Relaxed structures: Ni3Cu3Sn2

In Ni3Cu3Sn2, every Ni atom was replaced by Co, Pd or Ag. Each began in the structure of Ni3Cu3Sn2, and the atoms and the lattice relaxed within its symmetry.

Ni3Cu3Sn2 (R3m), unstable to distortion according to a learned potential, relaxed in PBE (VASP):
{"group": "R3m", "cell": {"a": 4.263, "c": 20.988}, "sites": [["Cu", "3a", 0, 0, 0.1233], ["Cu", "3a", 0, 0, 0.749], ["Cu", "3a", 0, 0, 0.8754], ["Ni", "3a", 0, 0, 0.2487], ["Ni", "3a", 0, 0, 0.376], ["Ni", "3a", 0, 0, 0.6267], ["Sn", "3a", 0, 0, 0.5027], ["Sn", "3a", 0, 0, 0.9982]]}

Co3Cu3Sn2 (R3m), spin-polarized, unstable to distortion according to a learned potential, relaxed in PBE (VASP):
{"group": "R3m", "cell": {"a": 4.247, "c": 21.134}, "sites": [["Co", "3a", 0, 0, 0.3775], ["Co", "3a", 0, 0, 0.6258], ["Co", "3a", 0, 0, 0.7468], ["Cu", "3a", 0, 0, 0.1226], ["Cu", "3a", 0, 0, 0.2512], ["Cu", "3a", 0, 0, 0.8762], ["Sn", "3a", 0, 0, 0.5004], ["Sn", "3a", 0, 0, 0.9997]]}

Pd3Cu3Sn2 (R3m), unstable to distortion according to a learned potential, relaxed in PBE (VASP):
{"group": "R3m", "cell": {"a": 4.441, "c": 21.947}, "sites": [["Cu", "3a", 0, 0, 0.1263], ["Cu", "3a", 0, 0, 0.243], ["Cu", "3a", 0, 0, 0.8825], ["Pd", "3a", 0, 0, 0.3679], ["Pd", "3a", 0, 0, 0.6203], ["Pd", "3a", 0, 0, 0.7614], ["Sn", "3a", 0, 0, 0.0026], ["Sn", "3a", 0, 0, 0.496]]}

Ag3Cu3Sn2 (R3m), unstable to distortion according to a learned potential, relaxed in PBE (VASP):
{"group": "R3m", "cell": {"a": 4.596, "c": 22.65}, "sites": [["Ag", "3a", 0, 0, 0.3714], ["Ag", "3a", 0, 0, 0.6224], ["Ag", "3a", 0, 0, 0.7581], ["Cu", "3a", 0, 0, 0.127], ["Cu", "3a", 0, 0, 0.2403], ["Cu", "3a", 0, 0, 0.8806], ["Sn", "3a", 0, 0, 0.0002], ["Sn", "3a", 0, 0, 0.4999]]}

Ag3Cu3Sn2 (R3m), held on the lattice of Ni3Cu3Sn2, relaxed in PBE (VASP):
{"group": "R3m", "cell": {"a": 4.263, "c": 20.987}, "sites": [["Ag", "3a", 0, 0, 0.243], ["Ag", "3a", 0, 0, 0.3773], ["Ag", "3a", 0, 0, 0.6283], ["Cu", "3a", 0, 0, 0.1208], ["Cu", "3a", 0, 0, 0.7575], ["Cu", "3a", 0, 0, 0.8731], ["Sn", "3a", 0, 0, 0.0001], ["Sn", "3a", 0, 0, 0.5]]}
